Relaxed structures: HfZr2Rh2NiAl3

Films of HfZr2Rh2NiAl3 with (010) faces were cut to different thicknesses. Each has the bulk's composition, and bare surfaces. Indices refer to the conventional cell of the ordered crystal (Amm2). On the hexagonal axes of the simpler crystal in which Zr and Hf aren't told apart, (010) is of the type {10-10}. The in-plane lattice was held at the bulk's, and all atoms relaxed.

HfZr2Rh2NiAl3 (Amm2), relaxed in PBEsol:
{"group": "Amm2", "cell": {"a": 3.453, "b": 12.112, "c": 7.028}, "sites": [["Al", "2b", 0.5, 0, 0.3509], ["Al", "4e", 0.5, 0.1234, 0.7214], ["Hf", "2a", 0, 0, 0.0021], ["Ni", "2a", 0, 0, 0.5992], ["Rh", "4e", 0.5, 0.1654, 0.097], ["Zr", "4d", 0, 0.2028, 0.3947]]}

HfZr2Rh2NiAl3 (Amm2), relaxed in r2SCAN+rVV10:
{"group": "Amm2", "cell": {"a": 3.464, "b": 12.148, "c": 7.049}, "sites": [["Al", "2b", 0.5, 0, 0.3525], ["Al", "4e", 0.5, 0.1221, 0.7207], ["Hf", "2a", 0, 0, 0.0032], ["Ni", "2a", 0, 0, 0.599], ["Rh", "4e", 0.5, 0.1653, 0.097], ["Zr", "4d", 0, 0.2035, 0.394]]}

The (010) surface of HfZr2Rh2NiAl3 (Amm2), 6.1 Å film, relaxed in r2SCAN:
9
Lattice="7.0638 0 0 0 3.4741 0 0 0 17.9139" pbc="T T F"
Zr 0.786 0 6.677
Rh 2.79 1.737 7.049
Al 5.459 1.737 7.438
Hf 3.522 0 8.957
Ni 6.445 0 8.957
Al 1.081 1.737 8.957
Al 5.459 1.737 10.476
Rh 2.79 1.737 10.865
Zr 0.786 0 11.237

The (010) surface of HfZr2Rh2NiAl3 (Amm2), 6.1 Å film, relaxed in PBEsol:
9
Lattice="7.0274 0 0 0 3.4529 0 0 0 17.9139" pbc="T T F"
Zr 0.797 0 6.691
Rh 2.78 1.726 7.053
Al 5.421 1.726 7.425
Hf 3.495 0 8.957
Ni 6.401 0 8.957
Al 1.075 1.726 8.957
Al 5.421 1.726 10.489
Rh 2.78 1.726 10.861
Zr 0.797 0 11.223

The (010) surface of HfZr2Rh2NiAl3 (Amm2), 6.1 Å film, relaxed in r2SCAN+rVV10:
9
Lattice="7.0489 0 0 0 3.4635 0 0 0 17.9139" pbc="T T F"
Zr 0.785 0 6.673
Rh 2.787 1.732 7.05
Al 5.447 1.732 7.432
Hf 3.514 0 8.957
Ni 6.427 0 8.957
Al 1.076 1.732 8.957
Al 5.447 1.732 10.482
Rh 2.787 1.732 10.864
Zr 0.785 0 11.24

The (010) surface of HfZr2Rh2NiAl3 (Amm2), 12.1 Å film, relaxed in r2SCAN:
18
Lattice="7.0638 0 0 0 3.4741 0 0 0 23.97" pbc="T T F"
Zr 0.728 0 6.696
Rh 2.748 1.737 7.01
Al 5.437 1.737 7.347
Hf 3.53 0 8.899
Ni 6.411 0 8.919
Al 1.077 1.737 9.008
Al 5.53 1.737 10.416
Rh 2.874 1.737 10.933
Zr 0.782 0 11.445
Zr 4.314 0 12.525
Rh 6.406 1.737 13.037
Al 1.999 1.737 13.554
Al 4.609 1.737 14.962
Ni 2.879 0 15.051
Hf 7.062 0 15.071
Al 1.905 1.737 16.623
Rh 6.28 1.737 16.96
Zr 4.259 0 17.274

The (010) surface of HfZr2Rh2NiAl3 (Amm2), 12.1 Å film, relaxed in PBEsol:
18
Lattice="7.0274 0 0 0 3.4529 0 0 0 23.97" pbc="T T F"
Zr 0.745 0 6.725
Rh 2.746 1.726 7.034
Al 5.4 1.726 7.334
Hf 3.513 0 8.914
Ni 6.367 0 8.928
Al 1.075 1.726 9.022
Al 5.494 1.726 10.44
Rh 2.857 1.726 10.943
Zr 0.768 0 11.437
Zr 4.282 0 12.533
Rh 6.371 1.726 13.027
Al 1.98 1.726 13.53
Al 4.589 1.726 14.948
Ni 2.853 0 15.042
Hf 0 0 15.056
Al 1.886 1.726 16.636
Rh 6.26 1.726 16.936
Zr 4.259 0 17.245

The (010) surface of HfZr2Rh2NiAl3 (Amm2), 12.1 Å film, relaxed in r2SCAN+rVV10:
18
Lattice="7.0489 0 0 0 3.4635 0 0 0 23.97" pbc="T T F"
Zr 0.73 0 6.699
Rh 2.747 1.732 7.017
Al 5.424 1.732 7.348
Hf 3.523 0 8.906
Ni 6.395 0 8.923
Al 1.074 1.732 9.011
Al 5.518 1.732 10.42
Rh 2.867 1.732 10.936
Zr 0.778 0 11.444
Zr 4.302 0 12.526
Rh 6.391 1.732 13.034
Al 1.993 1.732 13.55
Ni 2.871 0 15.047
Al 4.598 1.732 14.959
Hf 7.047 0 15.064
Al 1.9 1.732 16.622
Rh 6.271 1.732 16.953
Zr 4.254 0 17.271

The (010) surface of HfZr2Rh2NiAl3 (Amm2), 18.2 Å film, relaxed in r2SCAN:
27
Lattice="7.0638 0 0 0 3.4741 0 0 0 30.0261" pbc="T T F"
Zr 0.713 0 6.688
Rh 2.732 1.737 7
Al 5.422 1.737 7.34
Hf 3.515 0 8.891
Ni 6.402 0 8.91
Al 1.068 1.737 8.995
Al 5.506 1.737 10.4
Rh 2.86 1.737 10.928
Zr 0.768 0 11.427
Zr 4.312 0 12.527
Rh 6.405 1.737 13.016
Al 2.009 1.737 13.526
Hf 0.005 0 15.013
Ni 2.858 0 15.013
Al 4.589 1.737 15.013
Al 2.009 1.737 16.5
Rh 6.405 1.737 17.011
Zr 4.312 0 17.499
Zr 0.768 0 18.599
Rh 2.86 1.737 19.099
Al 5.506 1.737 19.626
Al 1.068 1.737 21.031
Hf 3.515 0 21.135
Ni 6.402 0 21.116
Al 5.422 1.737 22.686
Rh 2.732 1.737 23.026
Zr 0.713 0 23.339

The (010) surface of HfZr2Rh2NiAl3 (Amm2), 18.2 Å film, relaxed in PBEsol:
27
Lattice="7.0274 0 0 0 3.4529 0 0 0 30.0261" pbc="T T F"
Zr 0.731 0 6.731
Rh 2.73 1.726 7.038
Al 5.384 1.726 7.34
Hf 3.499 0 8.919
Ni 6.359 0 8.931
Al 1.069 1.726 9.024
Al 5.471 1.726 10.437
Rh 2.844 1.726 10.953
Zr 0.754 0 11.432
Zr 4.285 0 12.547
Rh 6.371 1.726 13.021
Al 1.992 1.726 13.517
Hf 0.012 0 15.013
Ni 2.844 0 15.013
Al 4.579 1.726 15.013
Al 1.992 1.726 16.509
Rh 6.371 1.726 17.005
Zr 4.285 0 17.479
Zr 0.754 0 18.594
Rh 2.844 1.726 19.073
Al 5.471 1.726 19.589
Al 1.069 1.726 21.002
Hf 3.499 0 21.107
Ni 6.359 0 21.095
Al 5.384 1.726 22.686
Rh 2.73 1.726 22.988
Zr 0.731 0 23.295

The (010) surface of HfZr2Rh2NiAl3 (Amm2), 18.2 Å film, relaxed in r2SCAN+rVV10:
27
Lattice="7.0489 0 0 0 3.4635 0 0 0 30.0261" pbc="T T F"
Zr 0.715 0 6.697
Rh 2.732 1.732 7.013
Al 5.409 1.732 7.348
Hf 3.508 0 8.904
Ni 6.387 0 8.92
Al 1.066 1.732 9.005
Al 5.494 1.732 10.41
Rh 2.854 1.732 10.936
Zr 0.765 0 11.432
Zr 4.302 0 12.533
Rh 6.391 1.732 13.019
Al 2.004 1.732 13.528
Hf 0.005 0 15.013
Ni 2.851 0 15.013
Al 4.58 1.732 15.013
Al 2.004 1.732 16.498
Rh 6.391 1.732 17.007
Zr 4.302 0 17.493
Zr 0.765 0 18.594
Rh 2.854 1.732 19.09
Al 5.494 1.732 19.617
Al 1.066 1.732 21.021
Hf 3.508 0 21.122
Ni 6.387 0 21.106
Al 5.409 1.732 22.678
Rh 2.732 1.732 23.013
Zr 0.715 0 23.329
